Computed properties of NaCa2Ta3O10 (P4/mmm)

This crystal was built from RbCa2Nb3O10 (P4/mmm) by replacing Rb by Na, then replacing Nb by Ta.

How was it computed?
Structure relaxed by PBE in our DFT code. Also run on that structure: the hybrid HSE06@PBE (GPAW). Relaxed separately: the machine-learned potential MACE-MPA-0 and r2SCAN (our DFT code).

Computing times, on virtual CPUs of a shared Intel Xeon (Granite Rapids) server
Method | k-points | One run
PBE (our DFT code) | 8×8×2 | 26 s on 1 CPU
r2SCAN (our DFT code) | 8×8×2 | 55 s on 1 CPU
HSE06@PBE (GPAW) | 4×4×1 | not given
MACE-MPA-0 | n/a | under 1 s on 1 CPU
One run is the wall time to compute the 16-atom cell from scratch, at fixed geometry with those k-points, plus any analysis of its bands, orbitals and charges, which differs between methods.

A machine-learned potential finds that this structure, once disturbed, distorts and gains at least 69 meV per atom.

Where are the atoms?
The crystal is tetragonal (P4/mmm). Its primitive cell in extended XYZ format, in Å:
16
Lattice="3.9197 0 0 0 3.9197 0 0 0 15.0957" pbc="T T T"
O 0 0 9
O 0 0 6.095
O 1.96 0 11.221
O 0 1.96 11.221
O 1.96 0 3.874
O 0 1.96 3.874
O 0 1.96 0
O 1.96 0 0
O 0 0 1.971
O 0 0 13.125
Ca 1.96 1.96 12.797
Ca 1.96 1.96 2.299
Na 1.96 1.96 7.548
Ta 0 0 0
Ta 0 0 4.302
Ta 0 0 10.793

Na has 8 O at 3.13 Å; Ta has 6 O at 1.79 to 2.33 Å.

What does the calculation predict?
Band gap (eV): PBE gives 2.29, HSE06@PBE gives 4.05, r2SCAN gives 2.75
Formation energy (eV/atom): PBE gives −2.818, r2SCAN gives −3.070
Volume per atom (Å³): PBE gives 14.50, MACE-MPA-0 gives 14.51, r2SCAN gives 14.12
Harmonic-mean electron mass (m_e): PBE gives 0.431, r2SCAN gives 0.433

In PBE the gap is indirect; the valence edge is mainly O p; the conduction edge is mainly Ta d.

What is known of its stability?
At 0 K, PBE finds a vibration that is very soft or unstable.